Trigonal CrNbSi2C4 from first principles

CrNbSi2C4 was built from WTiSi2C4 (P3m1; itself made from SiC by substitution) by replacing W by Cr, then replacing Ti by Nb.

Method
The geometry is from r2SCAN (our DFT code, 500 eV cutoff) under symmetry constraints. Values from the hybrid HSE06 (our DFT code) follow a separate relaxation.

Computing times, on virtual CPUs of a shared AMD EPYC server
Method | k-points | One run
r2SCAN (our DFT code) | 15×15×4 | 2.8 min on 1 CPU
r2SCAN+rVV10 (our DFT code) | 15×15×4 | 73 s on 1 CPU
rMS-RPBEl (VASP) | 15×15×4 | not given
HISS (our DFT code) | 12×12×3 | 76 s on 6 CPUs
HSE06 (our DFT code) | 12×12×3 | 64 s on 6 CPUs
PBEsol+DMFT (w2dynamics) | 16×16×4 | not given
One run is the wall time to compute the 8-atom cell from scratch, at fixed geometry with those k-points, plus any analysis of its bands, orbitals and charges, which differs between methods. DMFT's k-points and times are for primitive cells, which can have fewer atoms, and one run covers its bands and all the iterations of its loop.

r2SCAN tends to overstate a metal's moments. The formation energy's elemental references include diamond-cubic C. HSE06 tends to make a metal's bands too wide and its moments too large, so a GGA is often nearer to measurement. Bulk CrNbSi2C4 was computed with parallel spins. At its relaxed geometry under PBEsol, the lower of two antiparallel starts ends within 15 meV per magnetic atom, so the true order is left open. That test may not hold for r2SCAN, which finds much larger moments.

Structure
data_CrNbSi2C4
_symmetry_space_group_name_H-M 'P3m1'
_symmetry_Int_Tables_number 156
_cell_length_a 3.177
_cell_length_b 3.177
_cell_length_c 10.608
_cell_angle_alpha 90
_cell_angle_beta 90
_cell_angle_gamma 120
loop_
_atom_site_label
_atom_site_fract_x
_atom_site_fract_y
_atom_site_fract_z
C1 0 0 0.7368
C2 0.6667 0.3333 0.2713
C3 0.3333 0.6667 0.5034
C4 0.3333 0.6667 0.9906
Si1 0.6667 0.3333 0.4496
Si2 0.3333 0.6667 0.6873
Nb1 0.3333 0.6667 0.1841
Cr1 0 0 0.9289

Properties
Property | Method and value
Formation energy (eV/atom) | r2SCAN gives 0.008, HSE06 gives 0.113
Spin moment per atom (μB) | r2SCAN gives 0.33, HSE06 gives 0.36
Volume per atom (Å³) | r2SCAN gives 11.59, HSE06 gives 11.56

It has no band gap in r2SCAN, and the states at the Fermi level are mainly Nb d and Cr d. It has none in HISS or HSE06 either. PBEsol in our DFT code disagrees on the spin moment per atom, giving 0.17 μB. Dynamical mean-field theory (PBEsol+DMFT in w2dynamics; U = 4.5 eV and J = 0.7 eV on Cr d; U = 3 eV and J = 0.48 eV on Nb d) describes the paramagnet at 600 K. Such results depend on U and J. The paramagnet is a bad metal, in which d electrons of Cr scatter too strongly to form quasiparticles, so it has no mass enhancement. It has unscreened d moments of up to 1.7 μB.

Stability
At 0 K, r2SCAN finds no imaginary vibration at the zone centre.